Relaxed structures: ZnSO4

A uniaxial stress strained ZnSO4 along [010]. Positive strain is tensile. The atoms and the rest of the lattice relaxed, so that the only stress is the imposed one.

ZnSO4 (Pnma), +0.8% uniaxial strain along [010], relaxed in PBEsol (Quantum ESPRESSO):
{"group": "Pnma", "cell": {"a": 8.601, "b": 6.731, "c": 4.764}, "sites": [["O", "4c", 0.1256, 0.25, 0.769], ["O", "4c", 0.1457, 0.75, 0.9529], ["O", "8d", 0.125, 0.066, 0.3329], ["S", "4c", 0.1783, 0.25, 0.4706], ["Zn", "4a", 0, 0, 0]]}

ZnSO4 (Pnma), +1.6% uniaxial strain along [010], relaxed in PBEsol (Quantum ESPRESSO):
{"group": "Pnma", "cell": {"a": 8.587, "b": 6.784, "c": 4.758}, "sites": [["O", "4c", 0.1251, 0.25, 0.7682], ["O", "4c", 0.1453, 0.75, 0.9533], ["O", "8d", 0.1253, 0.0673, 0.3317], ["S", "4c", 0.1785, 0.25, 0.4699], ["Zn", "4a", 0, 0, 0]]}

ZnSO4 (Pnma), +1.6% uniaxial strain along [010], other dimensions held, relaxed in PBEsol (Quantum ESPRESSO):
{"group": "Pnma", "cell": {"a": 8.617, "b": 6.784, "c": 4.771}, "sites": [["O", "4c", 0.1243, 0.25, 0.7662], ["O", "4c", 0.1462, 0.75, 0.9536], ["O", "8d", 0.1252, 0.0674, 0.3306], ["S", "4c", 0.1782, 0.25, 0.4691], ["Zn", "4a", 0, 0, 0]]}
